Crystal record: ErTlSeTe (R3m)

The starting structure is that of TbTlSe2 (R-3m), with half of the Se replaced by Te and Tb replaced by Er in one ordered arrangement.

Method
We optimised the atoms and lattice with plane-wave PBE in our DFT code, keeping the symmetry. We then ran r2SCAN (our DFT code) on the result. For comparison we relaxed it with the machine-learned potential MACE-MPA-0.

Computing times, on virtual CPUs of a shared Intel Xeon (Granite Rapids) server
Method | k-points | One run
PBE (our DFT code) | 10×10×10 | 56 s on 12 CPUs
r2SCAN (our DFT code) | 10×10×10 | 4.9 min on 6 CPUs
HSE06 (our DFT code) | 6×6×6 | 7.4 min on 8 CPUs
MACE-MPA-0 | n/a | under 1 s on 1 CPU
One run is the wall time to compute the 4-atom cell from scratch, at fixed geometry with those k-points, plus any analysis of its bands, orbitals and charges, which differs between methods.

The density of states is a broadened average over interpolated bands, and can be 20% or more from the value at the Fermi level itself. PBE: Without U the 4f levels lie too near the Fermi level. r2SCAN: Without U the 4f levels lie too near the Fermi level. Bulk ErTlSeTe was computed with parallel spins. At its relaxed geometry under PBE, the lower of two antiparallel starts ends within 15 meV per magnetic atom, so the true order is left open.

Structure
data_ErTlSeTe
_symmetry_space_group_name_H-M 'R3m'
_symmetry_Int_Tables_number 160
_cell_length_a 4.333
_cell_length_b 4.333
_cell_length_c 23.675
_cell_angle_alpha 90
_cell_angle_beta 90
_cell_angle_gamma 120
loop_
_atom_site_label
_atom_site_fract_x
_atom_site_fract_y
_atom_site_fract_z
Se1 0 0 0.2656
Te1 0 0 0.7382
Er1 0 0 0.9933
Tl1 0 0 0.5029

Stability
At 0 K, MACE-MPA-0 finds no imaginary vibration in a supercell of 16 atoms.

Properties
Property | PBE | MACE-MPA-0 | r2SCAN
Formation energy (eV/atom) | −1.136 | −1.226 | n/a
Spin moment per atom (μB) | 0.69 | n/a | 0.74
Volume per atom (Å³) | 32.08 | 31.98 | n/a
Bulk modulus (GPa) | n/a | 34 | n/a
Density of states at E_F (states/eV per atom) | 1.47 | n/a | 0.20

It has no band gap in PBE, and the states at the Fermi level are mainly Er f. In VASP, PBE gives a density of states at E_F of 1.09 states/eV per atom.